Relaxed structures: CoCu

The amount of Al in CoCu was varied, by putting it in place of one Co atom in cells of 32, 16 and 8 atoms. In each cell the atoms and the lattice relaxed.

Al substituting for Co in CoCu (R-3m), 6.25% Al, spin-polarized, relaxed in PBEsol (VASP):
{"group": "R-3m", "cell": {"a": 9.874, "c": 12.451}, "sites": [["Al", "3a", 0, 0, 0], ["Co", "9e", 0, 0.5, 0], ["Co", "18f", 0, 0.2535, 0], ["Co", "18h", 0.0824, 0.1648, 0.6667], ["Cu", "3b", 0, 0, 0.5], ["Cu", "9d", 0, 0.5, 0.5], ["Cu", "18g", 0, 0.2492, 0.5], ["Cu", "18h", 0.0842, 0.1684, 0.1675]]}

Al substituting for Co in CoCu (R-3m), 12.5% Al, spin-polarized, relaxed in PBEsol (VASP):
{"group": "R-3m", "cell": {"a": 4.947, "c": 24.982}, "sites": [["Al", "3a", 0, 0, 0], ["Co", "3b", 0, 0, 0.5], ["Co", "9d", 0, 0.5, 0.5], ["Co", "9e", 0, 0.5, 0], ["Cu", "6c", 0, 0, 0.2503], ["Cu", "18h", 0.0019, 0.5009, 0.2492]]}

Al substituting for Co in CoCu (R-3m), 25% Al, spin-polarized, relaxed in PBEsol (VASP):
{"group": "R-3m", "cell": {"a": 4.975, "c": 12.517}, "sites": [["Al", "3a", 0, 0, 0], ["Co", "9e", 0, 0.5, 0], ["Cu", "3b", 0, 0, 0.5], ["Cu", "9d", 0, 0.5, 0.5]]}
